Relaxed structures: BaSrTi2O6

In BaSrTi2O6, every Ba atom was replaced by Mg, Ca or Pb. Each began in the structure of BaSrTi2O6, and the atoms and the lattice relaxed within its symmetry.

BaSrTi2O6 (I4mm), relaxed in r2SCAN (VASP):
{"group": "I4mm", "cell": {"a": 5.587, "c": 7.984}, "sites": [["Ba", "2a", 0, 0, 0.7891], ["O", "4b", 0, 0.5, 0.2799], ["O", "8c", 0.2492, 0.2492, 0.5321], ["Sr", "2a", 0, 0, 0.293], ["Ti", "4b", 0, 0.5, 0.0449]]}

SrMgTi2O6 (I4mm), unstable to distortion according to a learned potential, relaxed in r2SCAN (VASP):
{"group": "I4mm", "cell": {"a": 5.35, "c": 8.856}, "sites": [["Mg", "2a", 0, 0, 0.9076], ["O", "4b", 0, 0.5, 0.2545], ["O", "8c", 0.2426, 0.2426, 0.0037], ["Sr", "2a", 0, 0, 0.3152], ["Ti", "4b", 0, 0.5, 0.0568]]}

SrMgTi2O6 (I4mm), unstable to distortion according to a learned potential, relaxed in PBEsol (Quantum ESPRESSO):
{"group": "I4mm", "cell": {"a": 5.338, "c": 8.711}, "sites": [["Mg", "2a", 0, 0, 0.9024], ["O", "4b", 0, 0.5, 0.2569], ["O", "8c", 0.2434, 0.2434, 0.0039], ["Sr", "2a", 0, 0, 0.3156], ["Ti", "4b", 0, 0.5, 0.0562]]}

SrCaTi2O6 (I4mm), unstable to distortion according to a learned potential, relaxed in r2SCAN (VASP):
{"group": "I4mm", "cell": {"a": 5.484, "c": 7.869}, "sites": [["Ca", "2a", 0, 0, 0.8147], ["O", "4b", 0, 0.5, 0.2796], ["O", "8c", 0.2471, 0.2471, 0.0256], ["Sr", "2a", 0, 0, 0.2942], ["Ti", "4b", 0, 0.5, 0.0446]]}

SrCaTi2O6 (I4mm), unstable to distortion according to a learned potential, relaxed in PBEsol (Quantum ESPRESSO):
{"group": "I4mm", "cell": {"a": 5.448, "c": 7.905}, "sites": [["Ca", "2a", 0, 0, 0.8255], ["O", "4b", 0, 0.5, 0.2776], ["O", "8c", 0.2465, 0.2465, 0.0216], ["Sr", "2a", 0, 0, 0.2986], ["Ti", "4b", 0, 0.5, 0.0471]]}

SrPbTi2O6 (I4mm), relaxed in r2SCAN (VASP):
{"group": "I4mm", "cell": {"a": 5.534, "c": 8.02}, "sites": [["O", "4b", 0, 0.5, 0.2767], ["O", "8c", 0.2473, 0.2473, 0.0244], ["Pb", "2a", 0, 0, 0.8128], ["Sr", "2a", 0, 0, 0.2991], ["Ti", "4b", 0, 0.5, 0.0485]]}

SrPbTi2O6 (I4mm), held on the lattice of BaSrTi2O6, relaxed in r2SCAN (VASP):
{"group": "I4mm", "cell": {"a": 5.585, "c": 7.988}, "sites": [["O", "4b", 0, 0.5, 0.2766], ["O", "8c", 0.2471, 0.2471, 0.0245], ["Pb", "2a", 0, 0, 0.8141], ["Sr", "2a", 0, 0, 0.2992], ["Ti", "4b", 0, 0.5, 0.0477]]}
